Relaxed structures: Al3PSb2

In Al3PSb2, every Al atom was replaced by B, Ga or In. Each began in the structure of Al3PSb2, and the atoms and the lattice relaxed within its symmetry.

B3PSb2 (I-4m2), relaxed in PBEsol (Quantum ESPRESSO):
{"group": "I-4m2", "cell": {"a": 3.52, "c": 15.058}, "sites": [["B", "2a", 0, 0, 0], ["B", "4e", 0, 0, 0.3196], ["P", "2d", 0, 0.5, 0.75], ["Sb", "4f", 0, 0.5, 0.0892]]}

In3PSb2 (I-4m2), relaxed in PBEsol (Quantum ESPRESSO):
{"group": "I-4m2", "cell": {"a": 4.46, "c": 18.905}, "sites": [["In", "2a", 0, 0, 0], ["In", "4e", 0, 0, 0.3222], ["P", "2d", 0, 0.5, 0.75], ["Sb", "4f", 0, 0.5, 0.0888]]}

Ga3PSb2 (I-4m2), held on the lattice of Al3PSb2, relaxed in PBEsol (Quantum ESPRESSO):
{"group": "I-4m2", "cell": {"a": 4.189, "c": 17.74}, "sites": [["Ga", "2a", 0, 0, 0], ["Ga", "4e", 0, 0, 0.322], ["P", "2d", 0, 0.5, 0.75], ["Sb", "4f", 0, 0.5, 0.0888]]}
